Tetragonal MgZrNi2 from first principles

This crystal was built from MgZrNi2 (Fm-3m) by rearranging the Mg and Zr atoms into a pattern of space group P42/mmc.

The geometry is from r2SCAN (VASP, 450 eV cutoff) under symmetry constraints. Single-point runs followed with the hybrid HSE06 (VASP) and vdW-DF2 (VASP). Values from the machine-learned potential PET-OMat-S follow a separate relaxation.

Computing times, on virtual CPUs of a shared Intel Xeon server
Method | k-points | One run
r2SCAN (VASP) | 5×5×5 | not given
r2SCAN (GPAW) | 5×5×5 | 56 min on 8 CPUs
vdW-DF2 (VASP) | 5×5×5 | not given
HSE06 (VASP) | 6×6×6 | not given
PET-OMat-S | n/a | under 1 s on 1 CPU
One run is the wall time to compute the 16-atom cell from scratch, at fixed geometry with those k-points, plus any analysis of its bands, orbitals and charges, which differs between methods. HSE06 (VASP) takes its exact exchange from every second k-point along each axis.

The properties listed below are for a state with no moment on Ni. HSE06 tends to make a metal's bands too wide and its moments too large, so a GGA is often nearer to measurement. vdW-DF2 is the second nonlocal van der Waals functional, made for molecules. The density of states is a broadened average over interpolated bands, and can be 20% or more from the value at the Fermi level itself.

The crystal is tetragonal (P42/mmc). Its primitive cell in POSCAR format:
MgZrNi2
1.0
-6.2161 0 0
0 0 6.2161
0 6.3209 0
Mg Zr Ni
4 4 8
Direct
0 0 0
0 0.5 0.5
0.5 0.5 0.5
0 0.5 0
0.5 0 0.5
0.5 0.5 0
0.5 0 0
0 0 0.5
0.7445 0.2445 0.25
0.7445 0.7555 0.75
0.2555 0.2445 0.75
0.2555 0.7555 0.25
0.2555 0.7555 0.75
0.2555 0.2445 0.25
0.7445 0.7555 0.25
0.7445 0.2445 0.75

Formation energy (eV/atom): r2SCAN gives −0.254, PET-OMat-S gives −0.284
Volume per atom (Å³): r2SCAN gives 15.26, PET-OMat-S gives 15.56
Bulk modulus (GPa): PET-OMat-S gives 97
Density of states within 0.4 eV of E_F (states/eV per atom): r2SCAN gives 0.69, HSE06 gives 0.48, vdW-DF2 gives 0.75

It has no band gap in r2SCAN, and the states at the Fermi level are mainly Ni d and Zr d. It has none in HSE06 either.

At 0 K, PET-OMat-S finds no imaginary vibration at the zone centre. In r2SCAN another ordering, of space group Fm-3m, lies 66 meV/atom lower.